Crystal record: HfPdAuAl (F-43m)

The starting structure is a calculated one from the Alexandria database (agm001375103).

The geometry is from r2SCAN (our DFT code, 500 eV cutoff) under symmetry constraints. Single-point runs followed with RPA@r2SCAN (VASP). Values from the hybrid HSE06 (our DFT code) and PBEsol (our DFT code) follow a separate relaxation.

Computing times, on virtual CPUs of a shared AMD EPYC server
Method | k-points | One run
r2SCAN (our DFT code) | 11×11×11 | 40 s on 1 CPU
r2SCAN (GPAW) | 11×11×11 | not given
PBEsol (our DFT code) | 11×11×11 | 21 s on 1 CPU
MS-PBEl (VASP) | 11×11×11 | not given
SCAN (GPAW) | 11×11×11 | not given
HISS (our DFT code) | 9×9×9 | 39 s on 6 CPUs
HSE06 (our DFT code) | 9×9×9 | 44 s on 6 CPUs
RPA@r2SCAN (VASP) | n/a | not given
One run is the wall time to compute the 4-atom cell from scratch, at fixed geometry with those k-points, plus any analysis of its bands, orbitals and charges, which differs between methods. The RPA's time for a cell covers about twenty starts of its program, on the primitive cell and several k-meshes, which count as one run.

The RPA's numerical error is about 5 meV per atom in a crystal with a clear gap and 15 in one without, or at times three times that, so it doesn't resolve smaller differences. HSE06 tends to make a metal's bands too wide and its moments too large, so a GGA is often nearer to measurement. The density of states is a broadened average over interpolated bands, and can be 20% or more from the value at the Fermi level itself.

The crystal is cubic (F-43m). Its primitive cell in fractional coordinates:
a, b, c = 4.581, 4.581, 4.581 Å; α, β, γ = 60°, 60°, 60°
Al 0.5 0.5 0.5
Pd 0.75 0.75 0.75
Hf 0 0 0
Au 0.25 0.25 0.25

At 0 K, PBEsol finds no imaginary vibration at the zone centre, though the machine-learned potential MACE-MPA-0 finds it unstable, with imaginary vibration in a supercell of 32 atoms (down to 27i cm⁻¹).

Formation energy (eV/atom): r2SCAN gives −0.686, HSE06 gives −0.750, PBEsol gives −0.683, RPA@r2SCAN gives −0.655
Volume per atom (Å³): r2SCAN gives 17.00, HSE06 gives 17.07, PBEsol gives 16.75
Bulk modulus (GPa): r2SCAN gives 164, HSE06 gives 160, PBEsol gives 166
Density of states at E_F (states/eV per atom): r2SCAN gives 0.41, HSE06 gives 0.33, PBEsol gives 0.44
Shear modulus (GPa): r2SCAN gives 16, HSE06 gives 18, PBEsol gives 15
Debye temperature from elasticity (K): r2SCAN gives 151, HSE06 gives 158, PBEsol gives 145
Highest phonon at Γ (cm⁻¹): HSE06 gives 216, PBEsol gives 219

It has no band gap in r2SCAN. It has none in HISS or HSE06 either.